Relaxed structures: SiSn

The crystal structure of SiSn was changed from P3m1 to CsCl type, rocksalt, wurtzite or NiAs type. The composition was held, and the atoms and the lattice relaxed within each structure's symmetry.

SiSn (P3m1), relaxed in r2SCAN (VASP):
{"group": "P3m1", "cell": {"a": 4.224, "c": 21.074}, "sites": [["Si", "1b", "1/3", "2/3", 0.2027], ["Si", "1b", "1/3", "2/3", 0.5144], ["Si", "1b", "1/3", "2/3", 0.6272], ["Si", "1b", "1/3", "2/3", 0.8464], ["Si", "1c", "2/3", "1/3", 0.3692], ["Si", "1c", "2/3", "1/3", 0.4819], ["Sn", "1b", "1/3", "2/3", 0.3269], ["Sn", "1b", "1/3", "2/3", 0.9693], ["Sn", "1c", "2/3", "1/3", 0.0271], ["Sn", "1c", "2/3", "1/3", 0.161], ["Sn", "1c", "2/3", "1/3", 0.6694], ["Sn", "1c", "2/3", "1/3", 0.8044]]}

SiSn (P63/mmc), relaxed in r2SCAN (VASP):
{"group": "P6_3/mmc", "cell": {"a": 3.901, "c": 6.842}, "sites": [["Si", "2c", "1/3", "2/3", 0.25], ["Sn", "2a", 0, 0, 0]]}
